Relaxed structures: Mg3Pb4Se7

Films of Mg3Pb4Se7 were cut with (100) or (110) faces. Each has the bulk's composition, and bare surfaces. Indices refer to the conventional cell of the ordered crystal (C2/m). On the cubic axes of the simpler crystal in which Mg and Pb aren't told apart, (100) is of the type {211} and (110) is of the type {431}. The in-plane lattice was held at the bulk's, and all atoms relaxed.

The (100) surface of Mg3Pb4Se7 (C2/m), 8.3 Å film, relaxed in HSE06:
14
Lattice="4.1731 0 0 0 10.4034 0 0 0 20.2364" pbc="T T F"
Se 0 2.447 6.708
Pb 0 6.794 6.704
Se 2.087 8.348 7.801
Mg 2.087 3.391 8.017
Pb 0 0.322 8.448
Se 0 5.282 9.013
Se 2.087 1.717 10.118
Mg 2.087 6.919 10.118
Se 0 8.555 11.223
Pb 0 3.112 11.788
Mg 2.087 0.043 12.22
Se 2.087 5.489 12.435
Se 0 0.987 13.529
Pb 0 7.044 13.532

The (100) surface of Mg3Pb4Se7 (C2/m), 8.3 Å film, relaxed in PBEsol:
14
Lattice="4.1399 0 0 0 10.2688 0 0 0 20.2364" pbc="T T F"
Se 0 2.424 6.696
Pb 0 6.666 6.736
Se 2.07 8.259 7.808
Mg 2.07 3.361 8.025
Pb 0 0.304 8.459
Se 0 5.186 9.07
Se 2.07 1.695 10.118
Mg 2.07 6.829 10.118
Se 0 8.473 11.167
Pb 0 3.085 11.778
Mg 2.07 0.029 12.212
Se 2.07 5.4 12.429
Se 0 0.965 13.54
Pb 0 6.993 13.5

The (100) surface of Mg3Pb4Se7 (C2/m), 8.3 Å film, relaxed in r2SCAN:
14
Lattice="4.1727 0 0 0 10.4255 0 0 0 20.2364" pbc="T T F"
Se 0 2.463 6.701
Pb 0 6.796 6.699
Se 2.086 8.365 7.793
Mg 2.086 3.402 8.02
Pb 0 0.325 8.434
Se 0 5.291 9.024
Se 2.086 1.721 10.118
Mg 2.086 6.934 10.118
Se 0 8.576 11.213
Pb 0 3.117 11.803
Mg 2.086 0.04 12.216
Se 2.086 5.502 12.443
Se 0 0.978 13.536
Pb 0 7.071 13.537

The (110) surface of Mg3Pb4Se7 (C2/m), 8.0 Å film, relaxed in HSE06:
28
Lattice="10.4034 -0.0113 0 -3.494 8.5857 0 0 0 20.4519" pbc="T T F"
Pb -0.064 7.832 6.044
Se 4.449 1.771 6.637
Pb 6.431 5.557 6.977
Se 1.508 5.614 7.145
Se 8.305 3.489 7.314
Se 4.449 8.339 7.297
Mg 2.997 3.449 7.893
Se -2.136 7.459 7.941
Mg 9.966 0.662 8.561
Pb 6.496 1.778 8.632
Mg 3.236 6.667 8.748
Pb -0.43 4.892 9.122
Se 4.819 4.683 9.337
Se 1.196 2.507 9.379
Se 9.204 0.52 11.073
Se 2.087 6.93 11.115
Pb 7.336 6.721 11.33
Mg 3.67 4.945 11.704
Pb 3.904 1.248 11.82
Mg 0.434 2.365 11.891
Se -1.362 4.165 12.511
Mg 3.909 8.163 12.559
Se -1.398 8.123 13.138
Se 2.457 3.273 13.155
Se 5.398 5.998 13.307
Pb 0.476 6.056 13.475
Se 5.951 1.256 13.815
Pb 6.971 3.78 14.408

The (110) surface of Mg3Pb4Se7 (C2/m), 8.0 Å film, relaxed in PBEsol:
28
Lattice="10.2688 0.0003 0 -3.4393 8.5228 0 0 0 20.4519" pbc="T T F"
Pb -0.03 7.703 6.158
Se 4.48 1.688 6.674
Pb 6.422 5.516 7.138
Se 1.546 5.472 7.156
Se 4.462 8.183 7.234
Se 8.314 3.327 7.52
Mg 3.042 3.366 7.927
Se -2.053 7.43 8.113
Mg 9.819 0.859 8.456
Mg 3.256 6.566 8.737
Pb 6.442 1.628 8.753
Pb -0.317 4.837 9.268
Se 4.849 4.588 9.43
Se 1.316 2.454 9.513
Se 8.953 0.564 10.939
Se 1.98 6.953 11.022
Pb 7.147 6.703 11.183
Pb 3.827 1.389 11.699
Mg 3.574 4.974 11.715
Mg 0.45 2.158 11.996
Se -1.386 4.11 12.339
Mg 3.788 8.174 12.525
Se -1.484 8.213 12.931
Se 2.367 3.357 13.218
Pb 0.408 6.024 13.314
Se 5.284 6.068 13.296
Se 5.789 1.329 13.778
Pb 6.86 3.837 14.294

The (110) surface of Mg3Pb4Se7 (C2/m), 8.0 Å film, relaxed in r2SCAN:
28
Lattice="10.4255 -0.0061 0 -3.4971 8.5984 0 0 0 20.4519" pbc="T T F"
Pb -0.051 7.835 6.068
Se 4.474 1.751 6.694
Pb 6.462 5.561 7.004
Se 1.533 5.61 7.142
Se 4.469 8.354 7.312
Se 8.338 3.489 7.376
Mg 3.015 3.452 7.906
Se -2.131 7.477 7.971
Mg 9.995 0.686 8.559
Pb 6.529 1.765 8.698
Mg 3.25 6.675 8.742
Pb -0.402 4.913 9.155
Se 1.217 2.51 9.392
Se 4.834 4.692 9.352
Se 9.207 0.527 11.06
Se 2.092 6.943 11.1
Pb 7.329 6.722 11.297
Mg 3.676 4.961 11.71
Pb 3.894 1.272 11.754
Mg 0.429 2.351 11.893
Se -1.368 4.164 12.48
Mg 3.912 8.183 12.545
Se 2.458 3.282 13.139
Se -1.411 8.146 13.076
Se 5.394 6.025 13.31
Pb 0.464 6.074 13.448
Se 5.95 1.286 13.757
Pb 6.978 3.8 14.384
